Relaxed structures: Y4AuGaO

One point defect at a time was put into Y4AuGaO: Au-on-Ga antisite; Ga-on-Y antisite (next to 1 O). The perfect cell has 28 atoms. Its lattice was held, and the atoms relaxed.

A neutral Au-on-Ga antisite in Y4AuGaO (P21/m), 28-atom cell, relaxed in r2SCAN:
28
Lattice="3.3008 -7.3325 0 6.6013 -0.0002 6.5906 -6.6013 0.0002 6.5906" pbc="T T T"
Y 3.302 -6.352 1.648
Au -0.002 -1.776 1.648
Y -1.65 -3.651 3.297
Y 1.658 -3.65 3.293
Y -0.002 -6.26 4.943
Y 6.599 -6.26 4.943
Au 3.303 -5.555 4.945
O 0 -3.714 4.942
O 6.602 -3.715 4.944
Ga -3.301 -1.806 4.936
Ga 3.301 -1.806 4.95
Y 0 -0.984 4.963
Y -1.648 -3.687 6.604
Y 1.642 -3.694 6.598
Y 4.951 -3.651 6.589
Y -4.943 -3.649 6.593
Y 3.296 -6.346 8.238
Au 0.003 -5.553 8.238
Ga 6.603 -5.512 8.238
O -3.301 -3.653 8.238
O 3.302 -3.61 8.238
Au 0.008 -1.794 8.238
Y 3.269 -1.068 8.238
Y -3.281 -0.988 8.238
Y -1.648 -3.687 9.873
Y 1.642 -3.694 9.879
Au 3.303 -5.555 11.532
Y 0 -0.984 11.513

A neutral Au-on-Ga antisite in Y4AuGaO (P21/m), 28-atom cell, relaxed in PBEsol:
28
Lattice="3.2661 -7.2739 0 6.5309 -0.0006 6.5205 -6.5309 0.0006 6.5205" pbc="T T T"
Y 3.276 -6.278 1.63
Au -0.002 -1.746 1.63
Y -1.631 -3.632 3.261
Y 1.638 -3.631 3.257
Y -0.001 -6.199 4.895
Y 6.53 -6.199 4.885
Au 3.267 -5.526 4.891
O 0 -3.681 4.894
O 6.531 -3.682 4.886
Ga -3.266 -1.786 4.884
Ga 3.265 -1.786 4.897
Y 0 -1.001 4.896
Y -4.893 -3.631 6.523
Y -1.631 -3.641 6.53
Y 1.627 -3.648 6.526
Y 4.899 -3.633 6.52
Y 3.254 -6.27 8.151
Au 0.002 -5.528 8.151
Ga 6.532 -5.479 8.151
O -3.262 -3.622 8.151
O 3.263 -3.587 8.151
Au 0.004 -1.75 8.151
Y 3.256 -1.072 8.151
Y -3.26 -1.007 8.151
Y -1.631 -3.641 9.771
Y 1.627 -3.648 9.775
Au 3.267 -5.526 11.41
Y 0 -1.001 11.405

A neutral Ga-on-Y antisite (next to 1 O) in Y4AuGaO (P21/m), 28-atom cell, relaxed in r2SCAN:
28
Lattice="3.3008 -7.3325 0 6.6013 -0.0002 6.5906 -6.6013 0.0002 6.5906" pbc="T T T"
Y 1.678 -3.701 0.036
Au -0.041 -1.767 1.631
O 3.316 -3.932 1.708
Y 3.273 -6.29 1.855
Y 1.705 -3.467 3.311
Y -1.642 -3.577 3.363
Y 6.563 -6.319 4.832
Y 0.098 -6.174 4.866
Au 3.313 -5.559 4.97
O 0.033 -3.657 4.986
O 6.609 -3.741 4.99
Ga -3.293 -1.757 4.994
Ga 3.367 -1.817 5.143
Y 0.017 -0.989 5.132
Y 4.968 -3.751 6.647
Y 1.677 -3.714 6.642
Y -1.646 -3.704 6.678
Ga -4.275 -0.561 7.235
Y 3.286 -1.045 8.207
Ga 0.058 -5.725 8.278
Ga 6.633 -5.503 8.343
O 3.322 -3.684 8.315
Au 0.165 -1.814 8.279
Y 3.272 -6.368 8.351
Y 1.634 -3.747 9.911
Y -1.647 -3.579 9.912
Au 3.333 -5.563 11.544
Y -0.005 -0.998 11.613

A neutral Ga-on-Y antisite (next to 1 O) in Y4AuGaO (P21/m), 28-atom cell, relaxed in PBEsol:
28
Lattice="3.2661 -7.2739 0 6.5309 -0.0006 6.5205 -6.5309 0.0006 6.5205" pbc="T T T"
Y 1.659 -3.663 0.033
Au -0.04 -1.748 1.623
O 3.278 -3.899 1.686
Y 3.251 -6.231 1.795
Y -1.623 -3.578 3.325
Y 1.684 -3.468 3.277
Y 6.501 -6.252 4.823
Y 0.09 -6.124 4.862
Au 3.272 -5.519 4.922
O 6.536 -3.696 4.934
O 0.029 -3.611 4.937
Ga -3.271 -1.749 4.91
Y 0.016 -0.998 5.032
Ga 3.327 -1.797 5.072
Y 1.655 -3.666 6.575
Y 4.913 -3.702 6.572
Y -1.632 -3.646 6.604
Ga -4.199 -0.601 7.196
Y 3.243 -6.292 8.234
Ga 0.049 -5.673 8.196
Ga 6.557 -5.46 8.246
O 3.286 -3.661 8.219
Au 0.149 -1.778 8.199
Y 3.271 -1.041 8.163
Y 1.617 -3.718 9.804
Y -1.627 -3.563 9.805
Au 3.296 -5.533 11.433
Y 0.005 -1.012 11.466
